Relaxed structures: As4SeS

In As4SeS, every S atom was replaced by O or Te. Each began in the structure of As4SeS, and the atoms and the lattice relaxed within its symmetry.

As4SeS (Pc), unstable to distortion according to a learned potential, relaxed in rev-vdW-DF2 (VASP):
{"group": "Pc", "cell": {"a": 6.373, "b": 10.725, "c": 3.921, "beta": 99.25}, "sites": [["As", "2a", 0.0141, 0.132, 0.5419], ["As", "2a", 0.3012, 0.1422, 0.0845], ["As", "2a", 0.7018, 0.3454, 0.9081], ["As", "2a", 0.9808, 0.3635, 0.4591], ["S", "2a", 0.6615, 0.1358, 0.8315], ["Se", "2a", 0.3407, 0.3672, 0.175]]}

As4SeS (Pc), unstable to distortion according to a learned potential, relaxed in vdW-DF-cx (SIESTA):
{"group": "Pc", "cell": {"a": 6.38, "b": 10.835, "c": 3.947, "beta": 99.83}, "sites": [["As", "2a", 0.0138, 0.1314, 0.5414], ["As", "2a", 0.303, 0.1403, 0.089], ["As", "2a", 0.7008, 0.3453, 0.9034], ["As", "2a", 0.98, 0.3628, 0.4601], ["S", "2a", 0.6621, 0.1345, 0.8299], ["Se", "2a", 0.3403, 0.3668, 0.1762]]}

As4SeO (Pc), unstable to distortion according to a learned potential, relaxed in r2SCAN+D3(BJ) (VASP):
{"group": "Pc", "cell": {"a": 6.205, "b": 10.939, "c": 3.752, "beta": 106.79}, "sites": [["As", "2a", 0.0188, 0.1332, 0.5111], ["As", "2a", 0.3094, 0.1359, 0.1499], ["As", "2a", 0.6822, 0.331, 0.8476], ["As", "2a", 0.9842, 0.363, 0.485], ["O", "2a", 0.6747, 0.1761, 0.8427], ["Se", "2a", 0.3307, 0.361, 0.1638]]}
